Relaxed structures: NbWCN

Biaxial strain was applied to NbWCN in the (001) plane. Positive strain is tensile. Indices refer to the conventional cell of the ordered crystal (Pmma). The atoms and the rest of the lattice relaxed, so that the only stress is the imposed one.

NbWCN (Pmma), relaxed in TPSS (VASP):
{"group": "Pmma", "cell": {"a": 5.561, "b": 2.972, "c": 5.152}, "sites": [["C", "2c", 0, 0, 0.5], ["N", "2b", 0, 0.5, 0], ["Nb", "2f", 0.25, 0.5, 0.672], ["W", "2e", 0.25, 0, 0.1785]]}

NbWCN (Pmma), relaxed in PBE (CP2K):
{"group": "Pmma", "cell": {"a": 5.528, "b": 2.967, "c": 5.133}, "sites": [["C", "2c", 0, 0, 0.5], ["N", "2b", 0, 0.5, 0], ["Nb", "2f", 0.25, 0.5, 0.6723], ["W", "2e", 0.25, 0, 0.1798]]}

NbWCN (Pmma), -1.5% biaxial strain in the (001) plane, relaxed in r2SCAN (VASP):
{"group": "Pmma", "cell": {"a": 5.464, "b": 2.916, "c": 5.171}, "sites": [["C", "2c", 0, 0, 0.5], ["N", "2b", 0, 0.5, 0], ["Nb", "2f", 0.25, 0.5, 0.674], ["W", "2e", 0.25, 0, 0.18]]}

NbWCN (Pmma), -1.5% biaxial strain in the (001) plane, relaxed in PBEsol (VASP):
{"group": "Pmma", "cell": {"a": 5.403, "b": 2.905, "c": 5.158}, "sites": [["C", "2c", 0, 0, 0.5], ["N", "2b", 0, 0.5, 0], ["Nb", "2f", 0.25, 0.5, 0.6749], ["W", "2e", 0.25, 0, 0.1802]]}

NbWCN (Pmma), -1.5% biaxial strain in the (001) plane, relaxed in PBE (CP2K):
{"group": "Pmma", "cell": {"a": 5.445, "b": 2.923, "c": 5.18}, "sites": [["C", "2c", 0, 0, 0.5], ["N", "2b", 0, 0.5, 0], ["Nb", "2f", 0.25, 0.5, 0.6737], ["W", "2e", 0.25, 0, 0.1807]]}

NbWCN (Pmma), -3% biaxial strain in the (001) plane, relaxed in r2SCAN (VASP):
{"group": "Pmma", "cell": {"a": 5.381, "b": 2.872, "c": 5.221}, "sites": [["C", "2c", 0, 0, 0.5], ["N", "2b", 0, 0.5, 0], ["Nb", "2f", 0.25, 0.5, 0.6757], ["W", "2e", 0.25, 0, 0.1813]]}

NbWCN (Pmma), -3% biaxial strain in the (001) plane, relaxed in PBEsol (VASP):
{"group": "Pmma", "cell": {"a": 5.321, "b": 2.86, "c": 5.212}, "sites": [["C", "2c", 0, 0, 0.5], ["N", "2b", 0, 0.5, 0], ["Nb", "2f", 0.25, 0.5, 0.6768], ["W", "2e", 0.25, 0, 0.1817]]}

NbWCN (Pmma), -3% biaxial strain in the (001) plane, relaxed in PBE (CP2K):
{"group": "Pmma", "cell": {"a": 5.362, "b": 2.878, "c": 5.232}, "sites": [["C", "2c", 0, 0, 0.5], ["N", "2b", 0, 0.5, 0], ["Nb", "2f", 0.25, 0.5, 0.6755], ["W", "2e", 0.25, 0, 0.182]]}

NbWCN (Pmma), -4.5% biaxial strain in the (001) plane, relaxed in r2SCAN (VASP):
{"group": "Pmma", "cell": {"a": 5.298, "b": 2.828, "c": 5.277}, "sites": [["C", "2c", 0, 0, 0.5], ["N", "2b", 0, 0.5, 0], ["Nb", "2f", 0.25, 0.5, 0.6774], ["W", "2e", 0.25, 0, 0.1827]]}

NbWCN (Pmma), -4.5% biaxial strain in the (001) plane, relaxed in PBEsol (VASP):
{"group": "Pmma", "cell": {"a": 5.238, "b": 2.816, "c": 5.27}, "sites": [["C", "2c", 0, 0, 0.5], ["N", "2b", 0, 0.5, 0], ["Nb", "2f", 0.25, 0.5, 0.6788], ["W", "2e", 0.25, 0, 0.1836]]}

NbWCN (Pmma), -4.5% biaxial strain in the (001) plane, relaxed in TPSS (VASP):
{"group": "Pmma", "cell": {"a": 5.311, "b": 2.838, "c": 5.319}, "sites": [["C", "2c", 0, 0, 0.5], ["N", "2b", 0, 0.5, 0], ["Nb", "2f", 0.25, 0.5, 0.6783], ["W", "2e", 0.25, 0, 0.1838]]}

NbWCN (Pmma), -4.5% biaxial strain in the (001) plane, relaxed in PBE (CP2K):
{"group": "Pmma", "cell": {"a": 5.279, "b": 2.834, "c": 5.29}, "sites": [["C", "2c", 0, 0, 0.5], ["N", "2b", 0, 0.5, 0], ["Nb", "2f", 0.25, 0.5, 0.6775], ["W", "2e", 0.25, 0, 0.1838]]}

NbWCN (Pmma), -4.5% biaxial strain in the (001) plane, other dimensions held, relaxed in r2SCAN (VASP):
{"group": "Pmma", "cell": {"a": 5.298, "b": 2.828, "c": 5.126}, "sites": [["C", "2c", 0, 0, 0.5], ["N", "2b", 0, 0.5, 0], ["Nb", "2f", 0.25, 0.5, 0.6753], ["W", "2e", 0.25, 0, 0.1801]]}

NbWCN (Pmma), -4.5% biaxial strain in the (001) plane, other dimensions held, relaxed in PBEsol (VASP):
{"group": "Pmma", "cell": {"a": 5.238, "b": 2.816, "c": 5.108}, "sites": [["C", "2c", 0, 0, 0.5], ["N", "2b", 0, 0.5, 0], ["Nb", "2f", 0.25, 0.5, 0.6761], ["W", "2e", 0.25, 0, 0.1801]]}

NbWCN (Pmma), -4.5% biaxial strain in the (001) plane, other dimensions held, relaxed in PBE (CP2K):
{"group": "Pmma", "cell": {"a": 5.279, "b": 2.834, "c": 5.133}, "sites": [["C", "2c", 0, 0, 0.5], ["N", "2b", 0, 0.5, 0], ["Nb", "2f", 0.25, 0.5, 0.675], ["W", "2e", 0.25, 0, 0.1803]]}
